Triclinic Cu2HgGeS4 from first principles

Cu2HgGeS4 was modelled from Cu2HgGeS4 (I-42m) by rearranging the Cu and Ge atoms into a pattern of space group P1.

How was it computed?
r2SCAN: meta-GGA DFT (VASP), gave the structure
PBEsol: plane-wave DFT (VASP), relaxed for itself

Computing times, on virtual CPUs of a shared Intel Xeon server
Method | k-points | One run
r2SCAN (VASP) | 5×5×4 | not given
r2SCAN (GPAW) | 5×5×4 | 8.7 min on 8 CPUs
PBEsol (VASP) | 5×5×4 | not given
One run is the wall time to compute the 16-atom cell from scratch, at fixed geometry with those k-points, plus any analysis of its bands, orbitals and charges, which differs between methods.

The formation energy's elemental references include the S8 molecule. The density of states is a broadened average over interpolated bands, and can be 20% or more from the value at the Fermi level itself.

Where are the atoms?
The crystal is triclinic (P1). Its primitive cell in extended XYZ format, in Å:
16
Lattice="-2.7631 2.7588 5.297 2.7363 -2.797 5.303 5.5202 5.5765 -0.0338" pbc="T T T"
S 6.684 4.32 3.859
S 1.271 4.291 3.83
S 1.509 1.567 1.394
S 4.208 4.263 6.7
S -1.169 1.173 3.793
S 4.23 1.317 3.963
S 1.186 1.129 6.788
S 4.06 4.087 1.411
Cu -0.039 2.733 7.84
Cu 2.763 5.6 2.678
Cu -0.001 2.736 2.644
Cu 5.447 5.548 5.306
Ge 2.823 5.509 7.947
Ge 0.073 5.49 5.286
Hg 0.268 0.086 10.177
Hg 2.399 2.812 5.603

What is known of its stability?
At 0 K, the machine-learned potential MACE-MPA-0 finds it unstable, with imaginary vibration in a supercell of 64 atoms (down to 43i cm⁻¹). In r2SCAN another ordering, of space group Fmm2, lies 88 meV/atom lower.

What does the calculation predict?
Property | Method and value
Formation energy (eV/atom) | r2SCAN gives −0.297, PBEsol gives −0.254
Volume per atom (Å³) | r2SCAN gives 20.32, PBEsol gives 19.85
Density of states within 0.4 eV of E_F (states/eV per atom) | r2SCAN gives 0.18, PBEsol gives 0.25

It has no band gap in r2SCAN, and the states at the Fermi level are mainly Cu d and S p.

What has been measured?
A sample of this composition has been made, with a cell that fits I-42m (quoted by Sarmadian et al., 2016).